Relaxed structures: Zn3Ga2O6

Shear strain was applied to Zn3Ga2O6 between [11-20] and [1-100]. The strain is the decrease of the right angle between them, in hundredths of a radian. Indices refer to the conventional cell of the ordered crystal (R3m). Only the atoms relaxed in the strained cells.

Zn3Ga2O6 (R3m), +1.5% shear strain between [11-20] and [1-100], relaxed in PBE (VASP):
11
Lattice="-1.6406 -2.8173 0 -1.5985 2.793 0 1.6266 0.9472 -14.0391" pbc="T T T"
Ga -1.613 0.922 -13.982
O -0.009 -0.001 -13.02
Zn -0.003 0.001 -11.023
O -1.629 0.924 -10.336
O 0.009 0.001 -8.306
Ga -1.616 0.924 -8.306
O -1.623 0.923 -6.276
Zn 0.004 0 -5.589
O 0.018 -0.001 -3.59
Zn -1.609 0.922 -2.903
O -1.604 0.923 -0.906

Zn3Ga2O6 (R3m), +3% shear strain between [11-20] and [1-100], relaxed in PBE (VASP):
11
Lattice="-1.6616 -2.8294 0 -1.5775 2.7808 0 1.6336 0.9593 -14.0391" pbc="T T T"
Ga -1.605 0.91 -13.982
O -0.018 -0.002 -13.019
Zn -0.008 0.002 -11.022
O -1.642 0.912 -10.335
O 0.016 0 -8.306
Ga -1.614 0.912 -8.306
O -1.627 0.912 -6.276
Zn 0.008 0 -5.59
O 0.039 -0.002 -3.59
Zn -1.594 0.909 -2.903
O -1.587 0.911 -0.906

Zn3Ga2O6 (R3m), +4.5% shear strain between [11-20] and [1-100], relaxed in PBE (VASP):
11
Lattice="-1.6827 -2.8416 0 -1.5564 2.7687 0 1.6406 0.9715 -14.0391" pbc="T T T"
Ga -1.598 0.898 -13.982
O -0.027 -0.003 -13.018
Zn -0.013 0.003 -11.021
O -1.654 0.902 -10.335
O 0.023 -0.001 -8.306
Ga -1.613 0.899 -8.306
O -1.631 0.9 -6.277
Zn 0.013 0 -5.59
O 0.059 -0.003 -3.591
Zn -1.581 0.896 -2.904
O -1.57 0.901 -0.907
